Relaxed structures: SnGeSSe

One point defect at a time was put into SnGeSSe: S vacancy (site 4 of 4); Sn vacancy (site 3 of 4). The perfect cell has 32 atoms. Its lattice was held, and the atoms relaxed.

SnGeSSe (Pm), relaxed in rev-vdW-DF2 (VASP):
{"group": "Pm", "cell": {"a": 4.434, "b": 3.941, "c": 22.2, "beta": 90.03}, "sites": [["Ge", "1a", 0.1379, 0, 0.4399], ["Ge", "1a", 0.3524, 0, 0.6814], ["Ge", "1b", 0.636, 0.5, 0.322], ["Ge", "1b", 0.8937, 0.5, 0.5601], ["S", "1a", 0.9869, 0, 0.3333], ["S", "1b", 0.005, 0.5, 0.6677], ["S", "1b", 0.4906, 0.5, 0.4274], ["S", "1b", 0.5395, 0.5, 0.9221], ["Se", "1a", 0.0404, 0, 0.8114], ["Se", "1a", 0.45, 0, 0.0739], ["Se", "1a", 0.505, 0, 0.5678], ["Se", "1b", 0.9484, 0.5, 0.1886], ["Sn", "1a", 0.1393, 0, 0.9373], ["Sn", "1a", 0.389, 0, 0.202], ["Sn", "1b", 0.5944, 0.5, 0.8023], ["Sn", "1b", 0.8915, 0.5, 0.0628]]}

SnGeSSe (Pm), relaxed in LDA (CP2K):
{"group": "Pm", "cell": {"a": 4.354, "b": 3.862, "c": 21.425, "beta": 90.0}, "sites": [["Ge", "1a", 0.6362, 0, 0.3211], ["Ge", "1a", 0.8929, 0, 0.5561], ["Ge", "1b", 0.1396, 0.5, 0.4433], ["Ge", "1b", 0.3516, 0.5, 0.6825], ["S", "1a", 0.0076, 0, 0.6661], ["S", "1a", 0.4894, 0, 0.4287], ["S", "1a", 0.5406, 0, 0.9212], ["S", "1b", 0.9837, 0.5, 0.3342], ["Se", "1a", 0.9475, 0, 0.1899], ["Se", "1b", 0.0411, 0.5, 0.8098], ["Se", "1b", 0.4515, 0.5, 0.0752], ["Se", "1b", 0.5082, 0.5, 0.5664], ["Sn", "1a", 0.6042, 0, 0.7987], ["Sn", "1a", 0.8845, 0, 0.0614], ["Sn", "1b", 0.1439, 0.5, 0.9386], ["Sn", "1b", 0.3774, 0.5, 0.2069]]}

A neutral S vacancy (site 4 of 4) in SnGeSSe (Pm), 32-atom cell, relaxed in rev-vdW-DF2 (VASP):
31
Lattice="-4.4342 3.9411 -0.0011 4.4342 3.9411 0.0011 -0.0061 -3.9411 -22.2" pbc="T T T"
Sn 0.523 -1.971 -20.813
Sn 0.524 1.971 -20.841
Se -1.951 -0.003 -20.584
Se 2.483 0.003 -20.582
Se 0.27 -1.971 -18.019
Se 0.26 1.971 -18.042
Sn -1.696 -0.001 -17.756
Sn 2.738 0.001 -17.755
Ge -2.781 1.971 -15.071
Ge 1.651 1.971 -15.094
S 0.091 -0.004 -14.84
S 0.091 3.945 -14.84
S 2.274 1.971 -12.755
S -2.131 1.971 -12.718
Ge -0.569 -0.026 -12.491
Ge -0.569 3.967 -12.491
Ge -4.064 1.971 -9.8
Se 2.061 3.878 -9.656
Se -2.373 4.004 -9.657
Ge 0.515 1.971 -8.863
S -0.113 5.912 -7.402
Ge 2.407 3.426 -7.156
Ge -2.027 4.456 -7.157
Sn -2.518 1.971 -4.419
Sn 1.87 1.971 -4.269
Se -0.123 0.002 -4.241
Se -0.123 3.939 -4.241
S -2.309 1.971 -1.745
S 2.121 1.971 -1.651
Sn -0.509 3.928 -1.442
Sn 3.925 3.954 -1.441

A neutral S vacancy (site 4 of 4) in SnGeSSe (Pm), 32-atom cell, relaxed in LDA (CP2K):
31
Lattice="-4.3542 3.8624 0 4.3542 3.8624 0 -0.0005 -3.8624 -21.4248" pbc="T T T"
Sn 0.55 -1.931 -20.115
Sn 0.555 1.931 -20.148
Se -1.915 -0.002 -19.833
Se 2.439 0.002 -19.833
Se 0.269 -1.931 -17.362
Se 0.26 1.931 -17.386
Sn -1.615 -0.001 -17.039
Sn 2.739 0.001 -17.039
Ge -2.727 1.931 -14.565
Ge 1.623 1.931 -14.598
S 0.108 -0.005 -14.31
S 0.108 3.868 -14.31
S 2.235 1.931 -12.293
S -2.077 1.931 -12.247
Ge -0.557 -0.039 -12
Ge -0.557 3.902 -12
Ge -3.961 1.931 -9.543
Se 2.034 3.801 -9.357
Se -2.32 3.923 -9.357
Ge 0.502 1.931 -8.582
S -0.109 5.794 -7.17
Ge 2.382 3.372 -6.902
Ge -1.972 4.353 -6.902
Sn -2.525 1.931 -4.333
Sn 1.778 1.931 -4.163
Se -0.143 0.002 -4.134
Se -0.143 3.861 -4.134
S -2.287 1.931 -1.69
S 2.063 1.931 -1.59
Sn -0.528 3.849 -1.375
Sn 3.826 3.876 -1.375

A neutral Sn vacancy (site 3 of 4) in SnGeSSe (Pm), 32-atom cell, relaxed in rev-vdW-DF2 (VASP):
31
Lattice="-4.4342 3.9411 -0.0011 4.4342 3.9411 0.0011 -0.0061 -3.9411 -22.2" pbc="T T T"
Sn 0.78 -1.954 -20.935
Se -1.36 0 -20.869
Se 3.005 0 -20.863
Sn 0.78 1.954 -20.935
Se 0.718 -1.999 -18.081
Sn 3.076 0 -18.055
Se 0.718 1.999 -18.081
Sn -1.003 0 -17.255
Ge -2.651 1.934 -15.07
Ge 1.783 2.007 -15.069
S 0.147 3.941 -14.877
S 0.297 0 -14.83
S 2.277 1.923 -12.701
S -2.157 2.018 -12.702
Ge -0.519 3.941 -12.506
Ge -0.773 0 -12.134
Ge -3.882 1.985 -9.783
Ge 0.553 1.956 -9.782
Se 2.264 3.941 -9.758
Se -2.131 3.941 -9.648
S 0.132 2.017 -7.364
S 0.132 5.865 -7.364
Ge -1.464 3.941 -7.133
Ge 3.033 3.941 -6.901
Se 3.574 3.941 -4.276
Sn 1.147 1.999 -4.153
Sn 1.147 5.883 -4.153
Se -0.965 3.941 -4.067
S 1.221 2.019 -1.54
S 1.221 5.863 -1.54
Sn -1.744 3.941 -1.404

A neutral Sn vacancy (site 3 of 4) in SnGeSSe (Pm), 32-atom cell, relaxed in LDA (CP2K):
31
Lattice="-4.3542 3.8624 0 4.3542 3.8624 0 -0.0005 -3.8624 -21.4248" pbc="T T T"
Sn 0.834 -1.947 -20.232
Se -1.195 0 -20.227
Se 2.976 0 -20.155
Sn 0.834 1.947 -20.232
Se 0.683 -1.946 -17.427
Sn 3.039 0 -17.404
Se 0.683 1.946 -17.427
Sn -1.025 0 -16.599
Ge -2.666 1.879 -14.512
Ge 1.688 1.984 -14.512
S 0.242 0 -14.252
S 0.072 3.862 -14.31
S 2.146 1.884 -12.188
S -2.209 1.979 -12.188
Ge -0.619 3.862 -11.963
Ge -0.853 0 -11.597
Ge -3.955 1.932 -9.483
Ge 0.4 1.93 -9.483
Se -2.275 3.862 -9.296
Se 2.072 3.862 -9.315
S -0.072 1.993 -7.126
S -0.072 5.732 -7.126
Ge -1.621 3.862 -6.838
Ge 2.858 3.862 -6.532
Sn 1.329 1.95 -4.168
Sn 1.329 5.775 -4.168
Se -0.533 0 -4.09
Se -0.649 3.862 -4.008
S 1.504 2.031 -1.587
S 1.504 5.693 -1.587
Sn -1.528 3.862 -1.448
